CuAu2AgIn (P3m1)

This crystal was derived from CoAu2AgIn (P3m1; itself made from Au3In2 by substitution) by replacing Co by Cu.

Method
r2SCAN: meta-GGA DFT (our DFT code), gave the structure
PBEsol: plane-wave DFT (our DFT code), relaxed for itself
PET-OMat-S: machine-learned potential, relaxed for itself

Computing times, on virtual CPUs of a shared AMD EPYC server
Method | k-points | One run
r2SCAN (our DFT code) | 11×11×7 | 90 s on 1 CPU
PBEsol (our DFT code) | 11×11×7 | 56 s on 1 CPU
TM (VASP) | 11×11×7 | not given
r2SCAN+rVV10 (our DFT code) | 11×11×7 | 52 s on 1 CPU
PET-OMat-S | n/a | under 1 s on 1 CPU
One run is the wall time to compute the 5-atom cell from scratch, at fixed geometry with those k-points, plus any analysis of its bands, orbitals and charges, which differs between methods.

The density of states is a broadened average over interpolated bands, and can be 20% or more from the value at the Fermi level itself.

Structure
data_CuAu2AgIn
_symmetry_space_group_name_H-M 'P3m1'
_symmetry_Int_Tables_number 156
_cell_length_a 4.431
_cell_length_b 4.431
_cell_length_c 5.504
_cell_angle_alpha 90
_cell_angle_beta 90
_cell_angle_gamma 120
loop_
_atom_site_label
_atom_site_fract_x
_atom_site_fract_y
_atom_site_fract_z
Cu1 0.3333 0.6667 0.8773
Ag1 0.3333 0.6667 0.3823
In1 0 0 0.6505
Au1 0 0 0.1589
Au2 0.6667 0.3333 0.9311

Properties
Formation energy (eV/atom): r2SCAN gives −0.033, PBEsol gives 0.000, PET-OMat-S gives −0.033
Volume per atom (Å³): r2SCAN gives 18.72, PBEsol gives 18.25, PET-OMat-S gives 19.35
Density of states at E_F (states/eV per atom): r2SCAN gives 0.28, PBEsol gives 0.30
Highest phonon at Γ (cm⁻¹): r2SCAN gives 182, PBEsol gives 189, PET-OMat-S gives 173

It has no band gap in r2SCAN.

Stability
At 0 K, r2SCAN finds no imaginary vibration at the zone centre, though PET-OMat-S finds almost no stiffness against one strain.